Relaxed structures: MnSi

Biaxial strain was applied to MnSi in the (001) plane. Positive strain is tensile. The atoms and the rest of the lattice relaxed, so that the only stress is the imposed one.

MnSi (P213), -1.5% biaxial strain in the (001) plane, spin-polarized, relaxed in PBE (GPAW):
{"group": "P2_12_12_1", "cell": {"a": 4.461, "b": 4.461, "c": 4.57}, "sites": [["Mn", "4a", 0.1367, 0.8615, 0.3635], ["Si", "4a", 0.1535, 0.6557, 0.8451]]}

MnSi (P213), -1.5% biaxial strain in the (001) plane, other dimensions held, spin-polarized, relaxed in PBE (GPAW):
{"group": "P2_12_12_1", "cell": {"a": 4.461, "b": 4.461, "c": 4.528}, "sites": [["Mn", "4a", 0.1371, 0.8617, 0.363], ["Si", "4a", 0.1538, 0.6553, 0.8453]]}
